Relaxed structures: Au4Si

Films of Au4Si with (001) faces were cut to different thicknesses. Each has the bulk's composition, and bare surfaces. The in-plane lattice was held at the bulk's, and all atoms relaxed.

The (001) surface of Au4Si (C2221), 3.9 Å film, relaxed in r2SCAN:
5
Lattice="4.9186 0.0359 0 -1.3251 4.7369 0 0 0 16.7564" pbc="T T F"
Au 3.641 1.042 6.988
Au 2.856 3.376 8.179
Si 0.362 3.467 8.378
Au 1.139 1.095 8.578
Au 3.599 0.986 9.769

The (001) surface of Au4Si (C2221), 3.9 Å film, relaxed in PBEsol:
5
Lattice="4.8692 0.0033 0 -1.3428 4.6804 0 0 0 16.7564" pbc="T T F"
Au 3.563 0.999 7.002
Au 2.825 3.322 8.255
Si 0.363 3.396 8.378
Au 1.114 1.05 8.501
Au 3.551 0.984 9.755

The (001) surface of Au4Si (C2221), 7.8 Å film, relaxed in r2SCAN:
10
Lattice="4.9186 0.0359 0 -1.3251 4.7369 0 0 0 20.6714" pbc="T T F"
Au 3.627 2.128 7.717
Au 1.038 4.073 7.717
Si 3.403 4.525 8.078
Au 1.209 1.607 8.923
Au 3.501 0.481 10.334
Au -0.506 3.498 10.337
Au 1.21 1.606 11.749
Si 3.408 4.522 12.593
Au 3.628 2.124 12.954
Au 1.043 4.074 12.955

The (001) surface of Au4Si (C2221), 7.8 Å film, relaxed in PBEsol:
10
Lattice="4.8692 0.0033 0 -1.3428 4.6804 0 0 0 20.6714" pbc="T T F"
Au 3.59 2.051 7.711
Au 0.981 4.016 7.711
Si 3.339 4.432 8.087
Au 1.202 1.594 8.941
Au 3.464 0.453 10.336
Au -0.522 3.455 10.336
Au 1.2 1.596 11.73
Si 3.337 4.434 12.584
Au 3.589 2.053 12.961
Au 0.979 4.018 12.961

The (001) surface of Au4Si (C2221), 11.7 Å film, relaxed in r2SCAN:
15
Lattice="4.9186 0.0359 0 -1.3251 4.7369 0 0 0 24.5865" pbc="T T F"
Au 3.252 0.485 7.678
Au 0.685 2.347 7.714
Si 3.026 2.92 7.971
Au -0.505 4.638 8.992
Au 3.959 2.186 10.288
Au 1.777 3.891 10.476
Au 1.384 1.106 11.518
Si 3.97 0.75 12.293
Au 2.913 3.137 13.068
Au 0.345 1.99 14.11
Au 2.587 0.364 14.299
Au -1.003 3.976 15.595
Si 1.624 1.058 16.616
Au 4.026 1.513 16.908
Au 1.527 3.466 16.872

The (001) surface of Au4Si (C2221), 11.7 Å film, relaxed in PBEsol:
15
Lattice="4.8692 0.0033 0 -1.3428 4.6804 0 0 0 24.5865" pbc="T T F"
Au 3.171 0.505 7.723
Au 0.619 2.413 7.751
Si 2.963 2.917 8.034
Au -0.563 4.68 9.061
Au 4.024 2.153 10.335
Au 1.769 3.756 10.437
Au 1.453 1.024 11.565
Si 3.98 0.673 12.293
Au 2.944 3.004 13.021
Au 0.406 1.945 14.149
Au 2.57 0.221 14.252
Au -1.127 3.931 15.526
Si 1.542 1.03 16.553
Au 1.379 3.421 16.835
Au 3.918 1.497 16.864
